Relaxed structures: RhGe

Films of RhGe with (100) faces were cut to different thicknesses. Each has the bulk's composition, and bare surfaces. The in-plane lattice was held at the bulk's, and all atoms relaxed.

The (100) surface of RhGe (Pnma), 5.7 Å film, relaxed in PBEsol (GPAW):
8
Lattice="3.2799 0 0 0 6.4306 0 0 0 18.0108" pbc="T T F"
Ge 2.46 2.832 6.586
Rh 0.82 1.3 7.533
Rh 2.46 5.049 7.602
Ge 0.82 3.68 8.732
Ge 2.46 0.465 9.278
Rh 0.82 1.834 10.409
Rh 2.46 4.515 10.478
Ge 0.82 6.048 11.425

The (100) surface of RhGe (Pnma), 8.5 Å film, relaxed in PBEsol (GPAW):
12
Lattice="3.2799 0 0 0 6.4306 0 0 0 20.8449" pbc="T T F"
Ge 2.46 2.762 6.657
Rh 0.82 1.191 7.595
Rh 2.46 5.048 7.58
Ge 0.82 3.655 8.677
Ge 2.46 0.402 9.32
Rh 0.82 1.93 10.408
Rh 2.46 4.501 10.437
Ge 0.82 6.029 11.525
Ge 2.46 2.775 12.168
Rh 2.46 5.239 13.249
Rh 0.82 1.383 13.265
Ge 0.82 3.669 14.188

The (100) surface of RhGe (Pnma), 11.3 Å film, relaxed in PBEsol (GPAW):
16
Lattice="3.2799 0 0 0 6.4306 0 0 0 23.679" pbc="T T F"
Ge 2.46 2.788 6.668
Rh 0.82 1.24 7.627
Rh 2.46 5.079 7.593
Ge 0.82 3.665 8.674
Ge 2.46 0.426 9.336
Rh 0.82 1.948 10.43
Rh 2.46 4.538 10.421
Ge 0.82 6.037 11.512
Ge 2.46 2.822 12.167
Rh 2.46 5.163 13.249
Rh 0.82 1.323 13.258
Ge 0.82 3.642 14.343
Ge 2.46 0.45 15.005
Rh 0.82 1.863 16.086
Rh 2.46 4.456 16.052
Ge 0.82 6.003 17.011
